Crystal record: Mo3Cu (P2/m)

This crystal was modelled from Mo3Ag (P2/m; itself made from Mo by substitution) by replacing Ag by Cu.

Our DFT code relaxed the cell in r2SCAN, with our DFT code's soft PAW datasets, plane waves to 500 eV, Gaussian smearing of 0.1 eV. That geometry also served for the hybrid HSE06 (our DFT code). A copy was also relaxed with PBEsol (our DFT code) and the machine-learned potential PET-OMat-S.

Computing times, on virtual CPUs of a shared Intel Xeon server
Method | k-points | One run
r2SCAN (our DFT code) | 14×8×7 | 86 s on 1 CPU
r2SCAN (VASP) | 14×8×7 | not given
PBEsol (our DFT code) | 14×8×7 | 83 s on 1 CPU
r2SCAN+SOC (our DFT code) | 14×8×7 | 98 s on 2 CPUs
MGGAC (VASP) | 14×8×7 | not given
HSE06 (our DFT code) | 11×7×6 | 1.8 min on 2 CPUs
PET-OMat-S | n/a | under 1 s on 1 CPU
One run is the wall time to compute the 4-atom cell from scratch, at fixed geometry with those k-points, plus any analysis of its bands, orbitals and charges, which differs between methods.

A machine-learned potential finds that this structure, once disturbed, distorts and gains at least 10 meV per atom. HSE06 tends to make a metal's bands too wide and its moments too large, so a GGA is often nearer to measurement. The density of states is a broadened average over interpolated bands, and can be 20% or more from the value at the Fermi level itself.

Property | r2SCAN | HSE06 | PBEsol | PET-OMat-S
Formation energy (eV/atom) | 0.226 | n/a | 0.217 | 0.206
Volume per atom (Å³) | 14.80 | n/a | 14.52 | 14.95
Bulk modulus (GPa) | n/a | n/a | 245 | 213
Density of states at E_F (states/eV per atom) | 0.72 | 0.51 | 0.79 | n/a
Shear modulus (GPa) | n/a | n/a | 78 | 68
Debye temperature from elasticity (K) | n/a | n/a | 382 | 359

It has no band gap in r2SCAN, and the states at the Fermi level are mainly Mo d. It has none in HSE06 either.

At 0 K, PBEsol finds no imaginary vibration at the zone centre, though PET-OMat-S finds it unstable, with imaginary vibration in a supercell of 64 atoms (down to 62i cm⁻¹). In r2SCAN it is unstable against its elements.

The crystal is monoclinic (P2/m). Its primitive cell in JSON:
{"lattice_angstrom": [[2.6154, 0.0, -0.0004], [0.0, 4.4165, 0.0], [-0.8638, 0.0, 5.1248]], "species": ["Mo", "Mo", "Mo", "Cu"], "fractional": [[0.0, 0.0, 0.0], [0.7628, 0.5, 0.2534], [0.2372, 0.5, 0.7466], [0.5, 0.0, 0.5]]}